Relaxed structures: MgCd3Zn2S6

One point defect at a time was put into MgCd3Zn2S6: S vacancy (site 1 of 6); Mg-on-S antisite (site 4 of 6); Zn vacancy (site 2 of 2). The perfect cell has 36 atoms. Its lattice was held, and the atoms relaxed.

A neutral S vacancy (site 1 of 6) in MgCd3Zn2S6 (P3m1), 36-atom cell, relaxed in PBE (VASP):
35
Lattice="0 -7.0025 0 -6.0643 3.5012 0 0 0 -19.9633" pbc="T T T"
Zn -1.422 -0.909 -19.884
Zn -3.967 1.685 -19.884
S -5.928 -1.246 -17.913
S -1.889 -1.229 -17.662
S -3.923 2.25 -17.662
Cd -1.823 -5.86 -16.709
Cd -4.002 -2.358 -16.749
Cd -5.944 1.007 -16.709
S -1.964 -5.858 -14.162
S -4.001 -2.359 -14.192
S -6.016 1.129 -14.162
Mg -6.016 -3.527 -13.328
Mg -1.985 -3.523 -13.338
Mg -3.996 -0.029 -13.328
S -0.038 -6.975 -10.874
S -2.071 -3.473 -10.891
S -4.085 0.019 -10.874
Cd -4.083 -4.643 -9.848
Cd -0.061 -4.633 -9.846
Cd -2.063 -1.145 -9.848
S -0.161 -4.575 -7.287
S -2.125 -1.098 -7.293
S -4.154 2.39 -7.293
Zn -0.09 -6.906 -6.587
Zn -4.171 0.029 -6.587
Zn -2.21 -3.393 -6.479
S -0.039 -6.848 -4.254
S -4.196 -0.043 -4.254
S -2.352 -3.311 -4.094
Cd -0.142 -2.236 -3.515
Cd -2.177 1.241 -3.515
Cd -4.355 -2.154 -2.622
S -5.986 1.144 -0.865
S -1.963 1.111 -0.865
Zn -5.713 -1.37 -0.451

A neutral Mg-on-S antisite (site 4 of 6) in MgCd3Zn2S6 (P3m1), 36-atom cell, relaxed in PBE (VASP):
{"group": "P31m", "cell": {"a": 7.002, "c": 19.963}, "sites": [["Cd", "1a", 0, 0, 0.1676], ["Cd", "1a", 0, 0, 0.7947], ["Cd", "2b", "1/3", "2/3", 0.1627], ["Cd", "2b", "1/3", "2/3", 0.8518], ["Cd", "3c", 0, 0.3595, 0.4982], ["Mg", "1a", 0, 0, 0.6506], ["Mg", "3c", 0, 0.4559, 0.6547], ["S", "1a", 0, 0, 0.0402], ["S", "2b", "1/3", "2/3", 0.0347], ["S", "2b", "1/3", "2/3", 0.7174], ["S", "3c", 0, 0.3056, 0.8812], ["S", "3c", 0, 0.3323, 0.37], ["S", "3c", 0, 0.6639, 0.2153], ["S", "3c", 0, 0.7121, 0.5708], ["Zn", "3c", 0, 0.3251, 0.9986], ["Zn", "3c", 0, 0.6645, 0.3325]]}

A neutral Zn vacancy (site 2 of 2) in MgCd3Zn2S6 (P3m1), 36-atom cell, spin-polarized, relaxed in PBE (VASP):
{"group": "P31m", "cell": {"a": 7.002, "c": 19.963}, "sites": [["Cd", "1a", 0, 0, 0.4957], ["Cd", "2b", "1/3", "2/3", 0.4949], ["Cd", "3c", 0, 0.6649, 0.1626], ["Cd", "3c", 0, 0.683, 0.8369], ["Mg", "3c", 0, 0.3339, 0.6684], ["S", "1a", 0, 0, 0.3669], ["S", "1a", 0, 0, 0.8953], ["S", "2b", "1/3", "2/3", 0.3663], ["S", "2b", "1/3", "2/3", 0.881], ["S", "3c", 0, 0.3304, 0.2136], ["S", "3c", 0, 0.3339, 0.5448], ["S", "3c", 0, 0.6324, 0.0372], ["S", "3c", 0, 0.6679, 0.708], ["Zn", "2b", "1/3", "2/3", 0.9986], ["Zn", "3c", 0, 0.3328, 0.3314]]}
